Relaxed structures from a DFT study of F on Se's site in GeAsSe (Pnna)

They can include metastable forms and reference structures, such as a clean host or a free molecule. Learned potentials proposed many of the starting structures, and made any amorphous part.

A periodic cell (As16FGe16Se15, charge -1), relaxed in HSE06:
48
Lattice="10.1717 0 0 0 10.1885 0 0 0 11.9088" pbc="T T T"
Se 7.234 1.464 1.318
Se 5.375 8.551 1.269
Se 2.175 1.556 1.398
Se 0.545 8.454 1.426
As 9.763 4.016 1.49
As 2.928 5.878 1.54
As 4.661 4.166 1.56
As 8.187 5.839 1.593
Ge 6.398 10.023 2.792
Ge 4.004 7.581 2.938
Ge 1.308 10.138 2.882
Ge 8.659 2.41 2.955
Ge 3.556 2.566 3.05
Ge 6.397 5.038 3.07
Ge 1.065 5.205 3.093
Ge 9.599 7.311 3.202
As 8.073 9.063 4.326
As 9.698 0.725 4.399
As 4.731 0.822 4.381
As 3.004 9.275 4.438
Se 5.509 6.66 4.541
Se 7.27 3.451 4.583
Se 2.121 3.64 4.611
F 0.479 7.755 4.659
Se 2.834 6.679 7.228
Se 4.682 3.509 7.256
Se 9.782 3.532 7.275
Se 8.013 6.704 7.268
As 2.126 0.925 7.512
As 7.223 0.92 7.492
As 5.494 9.349 7.492
As 0.392 9.362 7.498
Ge 3.776 5.123 8.718
Ge 8.875 5.111 8.767
Ge 1.018 2.585 8.944
Ge 6.096 2.575 8.924
Ge 1.48 7.673 8.906
Ge 6.591 7.674 8.906
Ge 3.802 0.021 9.082
Ge 8.884 0.032 9.092
As 2.106 4.285 10.347
As 7.165 4.276 10.348
As 0.373 6.011 10.336
As 5.448 6.017 10.303
Se 4.673 1.624 10.571
Se 9.74 1.648 10.577
Se 2.919 8.597 10.551
Se 7.996 8.616 10.571

A periodic cell (As16FGe16Se15, charge +1), relaxed in DD-RSH-CAM:
48
Lattice="10.1717 0 0 0 10.1885 0 0 0 11.9088" pbc="T T T"
Se 0.508 8.524 1.33
Se 7.231 1.528 1.381
Se 2.154 1.637 1.393
Se 5.522 8.528 1.363
As 9.746 4.122 1.512
As 8.023 5.883 1.509
As 2.999 5.965 1.529
As 4.691 4.191 1.632
Ge 1.292 0.002 2.838
Ge 9.128 7.616 2.808
Ge 6.375 10.122 2.875
Ge 8.654 2.493 3.007
Ge 1.265 5.032 3.002
Ge 4.083 7.615 3.008
Ge 3.547 2.572 3.081
Ge 6.371 5.082 3.199
F 0.329 6.466 3.815
As 9.79 0.844 4.443
As 8.132 9.204 4.446
As 2.959 9.294 4.41
As 4.682 0.857 4.497
Se 7.303 3.503 4.67
Se 2.078 3.621 4.69
Se 5.484 6.68 4.677
Se 2.85 6.696 7.231
Se 4.698 3.508 7.28
Se 9.781 3.5 7.309
Se 8.009 6.697 7.255
As 2.148 0.933 7.545
As 7.248 0.932 7.535
As 0.415 9.364 7.514
As 5.509 9.367 7.515
Ge 3.781 5.129 8.718
Ge 8.882 5.118 8.758
Ge 1.5 7.675 8.916
Ge 6.604 7.672 8.903
Ge 1.029 2.582 8.982
Ge 6.105 2.582 8.957
Ge 3.824 0.032 9.115
Ge 8.91 0.031 9.121
As 0.378 6.015 10.331
As 5.451 6.024 10.301
As 2.12 4.297 10.357
As 7.181 4.293 10.35
Se 4.704 1.623 10.611
Se 9.79 1.615 10.625
Se 2.948 8.588 10.563
Se 8.015 8.598 10.57

A periodic cell (As16FGe16Se15, net moment 1 μB), relaxed in DD-RSH-CAM:
48
Lattice="10.1717 0 0 0 10.1885 0 0 0 11.9088" pbc="T T T"
Se 2.15 1.496 1.322
Se 5.568 8.579 1.291
Se 7.312 1.604 1.35
As 3.081 5.848 1.49
Se 0.472 8.352 1.524
As 4.759 4.091 1.561
As 9.844 4.244 1.628
As 8.021 5.9 1.577
Ge 6.37 0.014 2.8
Ge 4.125 7.586 2.889
Ge 1.295 10.119 2.853
Ge 3.537 2.498 2.973
Ge 8.735 2.547 3.007
Ge 8.982 7.611 3.033
Ge 6.362 5.013 3.176
Ge 1.349 5.224 3.171
F 9.813 6.796 4.335
As 4.674 0.84 4.406
As 9.803 0.854 4.434
As 3.012 9.226 4.36
As 8.008 9.354 4.434
Se 2.132 3.487 4.6
Se 5.469 6.651 4.613
Se 7.292 3.453 4.662
Se 2.874 6.699 7.23
Se 8.025 6.712 7.245
Se 4.696 3.491 7.28
Se 9.817 3.514 7.262
As 2.171 0.918 7.525
As 7.239 0.918 7.527
As 0.427 9.361 7.483
As 5.502 9.351 7.497
Ge 3.799 5.128 8.717
Ge 8.9 5.112 8.725
Ge 1.052 2.588 8.94
Ge 1.506 7.676 8.902
Ge 6.626 7.68 8.896
Ge 6.116 2.577 8.951
Ge 3.836 0.027 9.116
Ge 8.932 0.042 9.095
As 2.131 4.289 10.346
As 7.203 4.29 10.33
As 0.389 6.006 10.312
As 5.476 6.026 10.293
Se 4.714 1.624 10.612
Se 9.803 1.643 10.589
Se 2.945 8.585 10.559
Se 8.056 8.607 10.551

A periodic cell (As16FGe16Se15, charge -1), relaxed in DD-RSH-CAM:
48
Lattice="10.1717 0 0 0 10.1885 0 0 0 11.9088" pbc="T T T"
Se 7.229 1.463 1.324
Se 5.382 8.548 1.266
Se 2.17 1.556 1.401
Se 0.544 8.45 1.429
As 9.76 4.015 1.486
As 2.933 5.879 1.537
As 4.665 4.163 1.569
As 8.189 5.846 1.605
Ge 6.397 10.021 2.795
Ge 4.009 7.583 2.937
Ge 1.305 10.136 2.88
Ge 8.661 2.408 2.955
Ge 3.553 2.562 3.053
Ge 6.399 5.038 3.082
Ge 1.068 5.203 3.087
Ge 9.604 7.315 3.212
As 8.078 9.069 4.332
As 9.705 0.73 4.407
As 4.734 0.825 4.389
As 3.005 9.278 4.436
Se 5.506 6.662 4.546
Se 7.269 3.442 4.584
Se 2.114 3.639 4.609
F 0.476 7.76 4.65
Se 2.84 6.681 7.229
Se 4.677 3.505 7.255
Se 9.78 3.529 7.276
Se 8.013 6.709 7.268
As 2.121 0.918 7.511
As 7.221 0.919 7.495
As 5.49 9.349 7.481
As 0.385 9.355 7.485
Ge 3.775 5.121 8.715
Ge 8.874 5.112 8.763
Ge 1.017 2.585 8.945
Ge 6.093 2.578 8.924
Ge 1.479 7.674 8.9
Ge 6.589 7.678 8.901
Ge 3.804 0.02 9.079
Ge 8.89 0.035 9.091
As 2.106 4.285 10.35
As 7.163 4.279 10.348
As 0.372 6.014 10.336
As 5.445 6.022 10.301
Se 2.925 8.591 10.543
Se 4.671 1.624 10.568
Se 9.743 1.648 10.58
Se 8 8.615 10.562
